Relaxed structures: NbSiC2

One point defect at a time was put into NbSiC2: C vacancy (4-fold site); C-on-Si antisite; Nb vacancy. The perfect cell has 32 atoms. Its lattice was held, and the atoms relaxed.

A neutral C vacancy (4-fold site) in NbSiC2 (P63mc), 32-atom cell, relaxed in r2SCAN (VASP):
{"group": "P3m1", "cell": {"a": 6.442, "c": 10.973}, "sites": [["C", "1b", "1/3", "2/3", 0.2612], ["C", "1c", "2/3", "1/3", 0.4924], ["C", "1c", "2/3", "1/3", 0.976], ["C", "3d", 0.0138, 0.5069, 0.7549], ["C", "3d", 0.1682, 0.3363, 0.4889], ["C", "3d", 0.17, 0.3401, 0.9807], ["C", "3d", 0.339, 0.1695, 0.2663], ["Nb", "1c", "2/3", "1/3", 0.1827], ["Nb", "1c", "2/3", "1/3", 0.6908], ["Nb", "3d", 0.15, 0.2999, 0.688], ["Nb", "3d", 0.1627, 0.3254, 0.1853], ["Si", "1a", 0, 0, 0.9836], ["Si", "1b", "1/3", "2/3", 0.4381], ["Si", "3d", 0.0018, 0.5009, 0.9309], ["Si", "3d", 0.3341, 0.1671, 0.4449]]}

A neutral C vacancy (4-fold site) in NbSiC2 (P63mc), 32-atom cell, relaxed in LDA (VASP):
{"group": "P3m1", "cell": {"a": 6.372, "c": 10.926}, "sites": [["C", "1b", "1/3", "2/3", 0.262], ["C", "1c", "2/3", "1/3", 0.4937], ["C", "1c", "2/3", "1/3", 0.9753], ["C", "3d", 0.0148, 0.5074, 0.7542], ["C", "3d", 0.1677, 0.3355, 0.4905], ["C", "3d", 0.17, 0.34, 0.9808], ["C", "3d", 0.3397, 0.1698, 0.2664], ["Nb", "1c", "2/3", "1/3", 0.1801], ["Nb", "1c", "2/3", "1/3", 0.69], ["Nb", "3d", 0.1492, 0.2984, 0.6881], ["Nb", "3d", 0.163, 0.326, 0.1844], ["Si", "1a", 0, 0, 0.983], ["Si", "1b", "1/3", "2/3", 0.44], ["Si", "3d", 0.0019, 0.5009, 0.9309], ["Si", "3d", 0.3341, 0.1671, 0.4449]]}

A neutral C-on-Si antisite in NbSiC2 (P63mc), 32-atom cell, relaxed in r2SCAN (VASP):
{"group": "P3m1", "cell": {"a": 6.442, "c": 10.973}, "sites": [["C", "1a", 0, 0, 0.7974], ["C", "1a", 0, 0, 0.9332], ["C", "1b", "1/3", "2/3", 0.2731], ["C", "1c", "2/3", "1/3", 0.4815], ["C", "1c", "2/3", "1/3", 0.9852], ["C", "3d", 0.0006, 0.5003, 0.7584], ["C", "3d", 0.1527, 0.3053, 0.9799], ["C", "3d", 0.1657, 0.3314, 0.4908], ["C", "3d", 0.3229, 0.1614, 0.2589], ["Nb", "1c", "2/3", "1/3", 0.1906], ["Nb", "1c", "2/3", "1/3", 0.6823], ["Nb", "3d", 0.1557, 0.3115, 0.6939], ["Nb", "3d", 0.1737, 0.3474, 0.18], ["Si", "1b", "1/3", "2/3", 0.4441], ["Si", "3d", 0.328, 0.164, 0.4392], ["Si", "3d", 0.5023, 0.0047, 0.9391]]}

A neutral C-on-Si antisite in NbSiC2 (P63mc), 32-atom cell, relaxed in LDA (VASP):
{"group": "P3m1", "cell": {"a": 6.372, "c": 10.926}, "sites": [["C", "1a", 0, 0, 0.7977], ["C", "1a", 0, 0, 0.934], ["C", "1b", "1/3", "2/3", 0.2721], ["C", "1c", "2/3", "1/3", 0.4823], ["C", "1c", "2/3", "1/3", 0.9861], ["C", "3d", 0.0012, 0.5006, 0.7593], ["C", "3d", 0.1491, 0.2982, 0.9791], ["C", "3d", 0.1658, 0.3316, 0.4917], ["C", "3d", 0.3224, 0.1612, 0.2593], ["Nb", "1c", "2/3", "1/3", 0.1896], ["Nb", "1c", "2/3", "1/3", 0.6822], ["Nb", "3d", 0.1559, 0.3119, 0.6925], ["Nb", "3d", 0.1732, 0.3463, 0.1784], ["Si", "1b", "1/3", "2/3", 0.4444], ["Si", "3d", 0.3282, 0.1641, 0.4396], ["Si", "3d", 0.502, 0.0041, 0.94]]}

A neutral Nb vacancy in NbSiC2 (P63mc), 32-atom cell, relaxed in r2SCAN (VASP):
{"group": "P3m1", "cell": {"a": 6.442, "c": 10.973}, "sites": [["C", "1a", 0, 0, 0.4558], ["C", "1a", 0, 0, 0.99], ["C", "1b", "1/3", "2/3", 0.7685], ["C", "1c", "2/3", "1/3", 0.2652], ["C", "3d", 0, 0.5, 0.4894], ["C", "3d", 0.1721, 0.3442, 0.2618], ["C", "3d", 0.3413, 0.1707, 0.7636], ["C", "3d", 0.5002, 0.0004, 0.989], ["Nb", "1a", 0, 0, 0.1989], ["Nb", "3d", 0.5012, 0.0025, 0.1845], ["Nb", "3d", 0.5019, 0.0037, 0.6922], ["Si", "1b", "1/3", "2/3", 0.941], ["Si", "1c", "2/3", "1/3", 0.4422], ["Si", "3d", 0.1665, 0.333, 0.4385], ["Si", "3d", 0.3288, 0.1644, 0.9348]]}

A neutral Nb vacancy in NbSiC2 (P63mc), 32-atom cell, relaxed in LDA (VASP):
{"group": "P3m1", "cell": {"a": 6.372, "c": 10.926}, "sites": [["C", "1a", 0, 0, 0.4576], ["C", "1a", 0, 0, 0.9905], ["C", "1b", "1/3", "2/3", 0.7682], ["C", "1c", "2/3", "1/3", 0.266], ["C", "3d", 0.0005, 0.5003, 0.4901], ["C", "3d", 0.1713, 0.3425, 0.2623], ["C", "3d", 0.3367, 0.1684, 0.7628], ["C", "3d", 0.5006, 0.0011, 0.9887], ["Nb", "1a", 0, 0, 0.195], ["Nb", "3d", 0.5012, 0.0025, 0.1839], ["Nb", "3d", 0.5017, 0.0034, 0.6909], ["Si", "1b", "1/3", "2/3", 0.9417], ["Si", "1c", "2/3", "1/3", 0.4437], ["Si", "3d", 0.167, 0.334, 0.4397], ["Si", "3d", 0.3294, 0.1647, 0.9349]]}
